Crystal record: MnFeB2 (P21/m)

The starting structure is that of FeB (Pnma), with 1/2 of the Fe replaced by Mn in one ordered arrangement.

How was it computed?
PBEsol: plane-wave DFT (VASP), gave the structure
MACE-MPA-0: machine-learned potential, relaxed for itself
LAK: meta-GGA DFT (VASP), at the PBEsol geometry

Computing times, on virtual CPUs of a shared server
Method | k-points | One run
PBEsol (VASP) | 9×12×7 | 2.8 min on 6 CPUs
LAK (VASP) | 9×12×7 | 5.2 min on 8 CPUs
MACE-MPA-0 | n/a | under 1 s on 1 CPU
One run is the wall time to compute the 8-atom cell from scratch, at fixed geometry with those k-points, plus any analysis of its bands, orbitals and charges, which differs between methods.

The formation energy's elemental references include antiferromagnetic fcc Mn. Bulk MnFeB2 was computed with parallel spins. At its relaxed geometry under PBEsol, the lower of two antiparallel starts ends about 65 meV per magnetic atom higher, and no other order was tried.

Where are the atoms?
The crystal is monoclinic (P21/m). Its primitive cell in POSCAR format:
MnFeB2
1.0
4.0229 0 0.0001
0 2.9493 0
-0.0056 0 5.3436
B Mn Fe
4 2 2
Direct
0.8815 0.75 0.035
0.1185 0.25 0.965
0.3816 0.25 0.4659
0.6184 0.75 0.5341
0.8779 0.25 0.3234
0.1221 0.75 0.6766
0.378 0.75 0.1788
0.622 0.25 0.8212

What is known of its stability?
At 0 K, MACE-MPA-0 finds no imaginary vibration in a supercell of 64 atoms.

What does the calculation predict?
Method | Formation energy (eV/atom) | Spin moment per atom (μB) | Volume per atom (Å³) | Bulk modulus (GPa)
PBEsol | −0.510 | 0.77 | 7.93 | n/a
MACE-MPA-0 | −0.466 | n/a | 7.80 | 226
LAK | n/a | 1.09 | n/a | n/a

It has no band gap in PBEsol, and the states at the Fermi level are mainly Fe d and Mn d.

What has been measured?
The measured saturation moment per atom is 0.6816 μB (Fries, 2017; on samples of about this composition whose sites are disordered; it includes the orbital moment), while PBEsol gives 0.77 μB.